Relaxed structures: ZnGeO3

One point defect at a time was put into ZnGeO3: Zn vacancy; Zn-on-Ge antisite. The perfect cell has 40 atoms. Its lattice was held, and the atoms relaxed.

A neutral Zn vacancy in ZnGeO3 (R3c), 40-atom cell, spin-polarized, relaxed in PBEsol (VASP):
{"group": "R3", "cell": {"a": 10.07, "c": 13.092}, "sites": [["Ge", "3a", 0, 0, 0.5082], ["Ge", "3a", 0, 0, 0.9988], ["Ge", "9b", 0.0011, 0.4989, 0.4975], ["Ge", "9b", 0.1694, 0.827, 0.3328], ["O", "9b", 0.0249, 0.6694, 0.4253], ["O", "9b", 0.0261, 0.3542, 0.9296], ["O", "9b", 0.0277, 0.1706, 0.4274], ["O", "9b", 0.0283, 0.8531, 0.9285], ["O", "9b", 0.1441, 0.4641, 0.432], ["O", "9b", 0.1454, 0.673, 0.9277], ["O", "9b", 0.1586, 0.0177, 0.0945], ["O", "9b", 0.1635, 0.1471, 0.5892], ["Zn", "3a", 0, 0, 0.2252], ["Zn", "9b", 0.167, 0.3365, 0.0538], ["Zn", "9b", 0.1677, 0.3373, 0.5502]]}

A neutral Zn-on-Ge antisite in ZnGeO3 (R3c), 40-atom cell, spin-polarized, relaxed in PBEsol (VASP):
{"group": "R3", "cell": {"a": 10.07, "c": 13.092}, "sites": [["Ge", "3a", 0, 0, 0.9988], ["Ge", "9b", 0.0012, 0.5009, 0.4998], ["Ge", "9b", 0.0023, 0.4998, 0.9987], ["O", "9b", 0.0241, 0.6741, 0.4319], ["O", "9b", 0.0247, 0.3507, 0.9243], ["O", "9b", 0.0251, 0.8512, 0.9294], ["O", "9b", 0.0303, 0.1893, 0.4256], ["O", "9b", 0.1499, 0.4804, 0.4269], ["O", "9b", 0.1501, 0.6762, 0.9297], ["O", "9b", 0.1599, 0.0209, 0.0946], ["O", "9b", 0.1665, 0.1448, 0.5998], ["Zn", "3a", 0, 0, 0.2207], ["Zn", "3a", 0, 0, 0.4895], ["Zn", "3a", 0, 0, 0.7051], ["Zn", "9b", 0.0019, 0.5008, 0.7222], ["Zn", "9b", 0.0035, 0.5031, 0.2194]]}
